Relaxed structures: VMoN2

In VMoN2, every Mo atom was replaced by Cr, Nb or W. Each began in the structure of VMoN2, and the atoms and the lattice relaxed within its symmetry.

VNbN2 (P63/mmc), relaxed in PBE:
{"group": "P6_3/mmc", "cell": {"a": 2.842, "c": 11.174}, "sites": [["N", "4f", "1/3", "2/3", 0.1359], ["Nb", "2a", 0, 0, 0], ["V", "2b", 0, 0, 0.25]]}

VNbN2 (P63/mmc), held on the lattice of VMoN2, relaxed in PBE:
{"group": "P6_3/mmc", "cell": {"a": 2.794, "c": 11.033}, "sites": [["N", "4f", "1/3", "2/3", 0.1362], ["Nb", "2a", 0, 0, 0], ["V", "2b", 0, 0, 0.25]]}
